Relaxed structures: CrPtS4

A uniaxial stress strained CrPtS4 along [001]. Positive strain is tensile. Indices refer to the conventional cell of the ordered crystal (P2/m). On the hexagonal axes of the simpler crystal in which Cr and Pt aren't told apart, [001] is of the type <10-10>. The atoms and the rest of the lattice relaxed, so that the only stress is the imposed one.

CrPtS4 (P2/m), -1.5% uniaxial strain along [001], spin-polarized, relaxed in rev-vdW-DF2 (VASP):
{"group": "P2/m", "cell": {"a": 5.033, "b": 3.513, "c": 5.903, "beta": 90.89}, "sites": [["Cr", "1h", 0.5, 0.5, 0.5], ["Pt", "1d", 0.5, 0, 0], ["S", "2m", 0.2418, 0, 0.3399], ["S", "2n", 0.2438, 0.5, 0.8297]]}

CrPtS4 (P2/m), -0.75% uniaxial strain along [001], spin-polarized, relaxed in rev-vdW-DF2 (VASP):
{"group": "P2/m", "cell": {"a": 5.019, "b": 3.505, "c": 5.948, "beta": 90.65}, "sites": [["Cr", "1h", 0.5, 0.5, 0.5], ["Pt", "1d", 0.5, 0, 0], ["S", "2m", 0.2423, 0, 0.3394], ["S", "2n", 0.2441, 0.5, 0.8295]]}

CrPtS4 (P2/m), +0.75% uniaxial strain along [001], spin-polarized, relaxed in rev-vdW-DF2 (VASP):
{"group": "P2/m", "cell": {"a": 4.991, "b": 3.489, "c": 6.038, "beta": 90.21}, "sites": [["Cr", "1h", 0.5, 0.5, 0.5], ["Pt", "1d", 0.5, 0, 0], ["S", "2m", 0.2434, 0, 0.3382], ["S", "2n", 0.2447, 0.5, 0.8291]]}

CrPtS4 (P2/m), +1.5% uniaxial strain along [001], spin-polarized, relaxed in rev-vdW-DF2 (VASP):
{"group": "P2/m", "cell": {"a": 4.976, "b": 3.483, "c": 6.083, "beta": 90.01}, "sites": [["Cr", "1h", 0.5, 0.5, 0.5], ["Pt", "1d", 0.5, 0, 0], ["S", "2m", 0.244, 0, 0.3376], ["S", "2n", 0.245, 0.5, 0.8289]]}

CrPtS4 (P2/m), +1.5% uniaxial strain along [001], other dimensions held, spin-polarized, relaxed in rev-vdW-DF2 (VASP):
{"group": "P2/m", "cell": {"a": 5.005, "b": 3.497, "c": 6.083, "beta": 90.43}, "sites": [["Cr", "1h", 0.5, 0.5, 0.5], ["Pt", "1d", 0.5, 0, 0], ["S", "2m", 0.2458, 0, 0.3364], ["S", "2n", 0.2466, 0.5, 0.8282]]}
